Relaxed structures: Ge2SSe

Biaxial strain was applied to Ge2SSe in the (001) plane. Positive strain is tensile. Indices refer to the conventional cell of the ordered crystal (P21/m). The atoms and the rest of the lattice relaxed, so that the only stress is the imposed one.

Ge2SSe (P21/m), +1.2% biaxial strain in the (001) plane, relaxed in rev-vdW-DF2 (VASP):
{"group": "P2_1/m", "cell": {"a": 4.409, "b": 3.838, "c": 10.736, "beta": 90.6}, "sites": [["Ge", "2e", 0.1073, 0.25, 0.8673], ["Ge", "2e", 0.3639, 0.25, 0.3853], ["S", "2e", 0.0061, 0.75, 0.3561], ["Se", "2e", 0.4987, 0.25, 0.1508]]}

Ge2SSe (P21/m), +2.4% biaxial strain in the (001) plane, relaxed in rev-vdW-DF2 (VASP):
{"group": "P2_1/m", "cell": {"a": 4.461, "b": 3.884, "c": 10.672, "beta": 90.61}, "sites": [["Ge", "2e", 0.1091, 0.25, 0.8673], ["Ge", "2e", 0.3618, 0.25, 0.3864], ["S", "2e", 0.0111, 0.75, 0.3563], ["Se", "2e", 0.4964, 0.75, 0.8485]]}

Ge2SSe (P21/m), +3.6% biaxial strain in the (001) plane, relaxed in rev-vdW-DF2 (VASP):
{"group": "P2_1/m", "cell": {"a": 4.514, "b": 3.929, "c": 10.591, "beta": 90.6}, "sites": [["Ge", "2e", 0.1107, 0.25, 0.8675], ["Ge", "2e", 0.3593, 0.25, 0.3879], ["S", "2e", 0.0162, 0.75, 0.3567], ["Se", "2e", 0.4911, 0.75, 0.8476]]}

Ge2SSe (P21/m), +3.6% biaxial strain in the (001) plane, other dimensions held, relaxed in rev-vdW-DF2 (VASP):
{"group": "P2_1/m", "cell": {"a": 4.514, "b": 3.929, "c": 10.79, "beta": 90.53}, "sites": [["Ge", "2e", 0.1103, 0.25, 0.8645], ["Ge", "2e", 0.3598, 0.25, 0.3846], ["S", "2e", 0.0144, 0.75, 0.3558], ["Se", "2e", 0.4925, 0.75, 0.8469]]}
